Computed properties of MgZnSi2O6 (P2/m)

This crystal was modelled from MgSiO3 (C2/m; itself made from Ga2O3 by substitution) by making a 2 + 2 superlattice of Mg and Zn (100) planes (on the ordered crystal's own axes).

Method
Structure relaxed by PBE in the program Quantum ESPRESSO. Also run on that structure: the hybrid HSE06@PBE (GPAW). Relaxed separately: the machine-learned potential SevenNet-l3i5.

Computing times, on virtual CPUs of a shared server
Method | k-points | One run
PBE (Quantum ESPRESSO) | 7×3×2 | not given
rSCAN (GPAW) | 7×3×2 | 13 min on 8 CPUs
HSE06@PBE (GPAW) | 4×2×1 | 6 min on 4 CPUs
SevenNet-l3i5 | n/a | 1.9 s on 1 CPU
One run is the wall time to compute the 20-atom cell from scratch, at fixed geometry with those k-points, plus any analysis of its bands, orbitals and charges, which differs between methods.

The cell's proportions changed by 22% as it relaxed.

Structure
The crystal is monoclinic (P2/m). Its primitive cell in POSCAR format:
MgZnSi2O6
1.0
0 -2.8622 0
-5.8942 0 -0.2087
-2.9358 0 -11.7444
O Zn Mg Si
12 2 2 4
Direct
0 0.7303 0.5219
0.5 0.7301 0.0192
0.5 0.2699 0.9808
0 0.2697 0.4781
0.5 0.442 0.6825
0 0.4457 0.1814
0 0.5543 0.8186
0.5 0.558 0.3175
0 0.1349 0.8299
0.5 0.1402 0.325
0.5 0.8598 0.675
0 0.8651 0.1701
0.5 0.2035 0.5881
0.5 0.7965 0.4119
0 0.2087 0.0881
0 0.7913 0.9119
0 0.6784 0.6639
0.5 0.6855 0.1606
0.5 0.3145 0.8394
0 0.3216 0.3361

Properties
Method | Band gap (eV) | Formation energy (eV/atom) | Volume per atom (Å³) | Bulk modulus (GPa)
PBE | 3.17 | −2.295 | 9.82 | n/a
HSE06@PBE | 4.94 | n/a | n/a | n/a
SevenNet-l3i5 | n/a | −2.304 | 9.83 | 157

In PBE the gap is direct in this ordered cell; the valence edge is mainly O p; the conduction edge is mainly Zn s and O s. The force field rigid-ion Morse disagrees on the volume per atom, giving 10.82 Å³.

Stability
At 0 K, SevenNet-l3i5 finds no imaginary vibration in a supercell of 40 atoms.